NbWTi2O8 (Cm)

This crystal was modelled from HfWTi2O8 (Cm; itself made from TiO2 by substitution) by replacing Hf by Nb.

We optimised the atoms and lattice with plane-wave r2SCAN in our DFT code, keeping the symmetry. For comparison we relaxed it with LDA (VASP) and the machine-learned potential PET-MAD-S 1.6.

Computing times, on virtual CPUs of a shared Intel Xeon (Granite Rapids) server
Method | k-points | One run
r2SCAN (our DFT code) | 9×9×5 | 4.6 min on 2 CPUs
r2SCAN (GPAW) | 9×9×5 | not given
LDA (VASP) | 9×9×5 | not given
r2SCAN (our DFT code, second run) | 9×9×5 | 2.1 min on 2 CPUs
PET-MAD-S 1.6 | n/a | under 1 s on 1 CPU
One run is the wall time to compute the 12-atom cell from scratch, at fixed geometry with those k-points, plus any analysis of its bands, orbitals and charges, which differs between methods.

The density of states is a broadened average over interpolated bands, and can be 20% or more from the value at the Fermi level itself.

The crystal is monoclinic (Cm). Its primitive cell in POSCAR format:
NbWTi2O8
1.0
-1.9021 -2.0385 6.0734
1.9021 -2.0385 6.0734
0 6.568 -0.3827
O Ti Nb W
8 2 1 1
Direct
0.0563 0.0563 0.3211
0.6288 0.6288 0.6612
0.1469 0.1469 0.995
0.9369 0.9369 0.6673
0.7386 0.7386 0.3428
0.8531 0.8531 0.0113
0.2649 0.2649 0.6553
0.3828 0.3828 0.3424
0.804 0.804 0.7265
0.1912 0.1912 0.2776
0.0931 0.0931 0.6675
0.9034 0.9034 0.3321

Property | r2SCAN | LDA | PET-MAD-S 1.6
Formation energy (eV/atom) | −2.846 | −3.018 | n/a
Volume per atom (Å³) | 12.40 | 12.04 | 12.45
Bulk modulus (GPa) | n/a | n/a | 171
Density of states within 0.4 eV of E_F (states/eV per atom) | 0.13 | 0.18 | n/a

It has no band gap in r2SCAN, and the states at the Fermi level are mainly W d and Ti d.

At 0 K, PET-MAD-S 1.6 finds no imaginary vibration at the zone centre.